In2SbAlAs4 (R3m)

This crystal was built from In2GaAlP4 (R3m; itself made from InP by substitution) by replacing P by As, then replacing Ga by Sb.

Method
Structure relaxed by r2SCAN in our DFT code. Relaxed separately: PBEsol (our DFT code) and the machine-learned potential PET-OMAD-S.

Computing times, on virtual CPUs of a shared AMD EPYC server
Method | k-points | One run
r2SCAN (our DFT code) | 10×10×10 | 2.1 min on 2 CPUs
PBEsol (our DFT code) | 10×10×10 | 3 min on 1 CPU
r2SCAN+D3(BJ)-ATM (our DFT code) | 10×10×10 | 3 min on 6 CPUs
TASK (VASP) | 10×10×10 | not given
HSE06 (our DFT code) | 10×10×10 | 2 min on 16 CPUs
PET-OMAD-S | n/a | under 1 s on 1 CPU
One run is the wall time to compute the 8-atom cell from scratch, at fixed geometry with those k-points, plus any analysis of its bands, orbitals and charges, which differs between methods.

A machine-learned potential finds that this structure, once disturbed, distorts and gains at least 63 meV per atom. The density of states is a broadened average over interpolated bands, and can be 20% or more from the value at the Fermi level itself.

Structure
The crystal is trigonal, R3m (No. 160, hexagonal axes), with a = 4.496 Å, c = 38.438 Å. Its sites are Al 3a (0, 0, 0.4994); As 3a (0, 0, 0.0612), 3a (0, 0, 0.8166), 3a (0, 0, 0.5633), 3a (0, 0, 0.3196); Sb 3a (0, 0, 0.9926); In 3a (0, 0, 0.7474), 3a (0, 0, 0.2499).

Properties
Property | Method and value
Formation energy (eV/atom) | r2SCAN gives −0.171, PBEsol gives −0.036, PET-OMAD-S gives −0.043
Volume per atom (Å³) | r2SCAN gives 28.03, PBEsol gives 27.62, PET-OMAD-S gives 27.90
Bulk modulus (GPa) | PET-OMAD-S gives 49
Density of states at E_F (states/eV per atom) | r2SCAN gives 0.13, PBEsol gives 0.14
Highest phonon at Γ (cm⁻¹) | r2SCAN gives 340, PBEsol gives 329, PET-OMAD-S gives 336

It has no band gap in r2SCAN. It has none in HSE06 either.

Stability
At 0 K, r2SCAN finds no imaginary vibration at the zone centre, though PET-OMAD-S finds it unstable, with imaginary vibration in a supercell of 32 atoms (down to 39i cm⁻¹).